Crystal record: BeMg2TeSeS (Cm)

BeMg2TeSeS was built from BeZn2Te3 (P3m1; itself made from ZnTe by substitution) by replacing 33.3% of the Te by Se in an ordered pattern, then replacing Zn by Mg, then replacing 50% of the Te by S in an ordered pattern.

We optimised the atoms and lattice with plane-wave HSE06 in our DFT code, keeping the symmetry. For comparison we relaxed it with r2SCAN (our DFT code) and the machine-learned potential PET-OMAD-S.

Computing times, on virtual CPUs of a shared AMD EPYC server
Method | k-points | One run
HSE06 (our DFT code) | 6×4×6 | 90 s on 8 CPUs
r2SCAN (our DFT code) | 6×4×6 | 2.9 min on 1 CPU
r2SCAN+D4 (our DFT code) | 6×4×6 | 98 s on 1 CPU
MGGAC (VASP) | 6×4×6 | not given
N12-SX (VASP) | 3×2×3 | not given
PET-OMAD-S | n/a | under 1 s on 1 CPU
One run is the wall time to compute the 12-atom cell from scratch, at fixed geometry with those k-points, plus any analysis of its bands, orbitals and charges, which differs between methods.

Spin-orbit coupling is left out of the properties listed below, though the crystal holds Te. The formation energy's elemental references include the S8 molecule.

Monoclinic, Cm (No. 8), with a = 21.229 Å, b = 4.065 Å, c = 7.015 Å, β = 108.8°
Be 2a (0.7416, 0, 0.752), 2a (0.2516, 0, 0.241)
Mg 2a (0.0906, 0, 0.733), 2a (0.5781, 0, 0.279), 2a (0.9099, 0, 0.229), 2a (0.4234, 0, 0.763)
S 2a (0.6366, 0, 0.641), 2a (0.4568, 0, 0.130)
Te 2a (0.1323, 0, 0.137), 2a (0.2847, 0, 0.622)
Se 2a (0.7811, 0, 0.109), 2a (0.9633, 0, 0.614)

At 0 K, PET-OMAD-S finds no imaginary vibration in a supercell of 48 atoms. Its HSE06 energy of mixing from BeMg2Te2Se and BeMg2SeS2 in the Cm structure is −16 meV/atom.

Property | HSE06 | r2SCAN | PET-OMAD-S
Band gap (eV) | 2.84 | 2.52 | n/a
Formation energy (eV/atom) | −1.097 | −1.136 | −0.943
Volume per atom (Å³) | 23.88 | 23.97 | 23.60
Bulk modulus (GPa) | n/a | n/a | 50
Harmonic-mean electron mass (m_e) | 0.269 | 0.426 | n/a

In HSE06 the gap is direct in this ordered cell.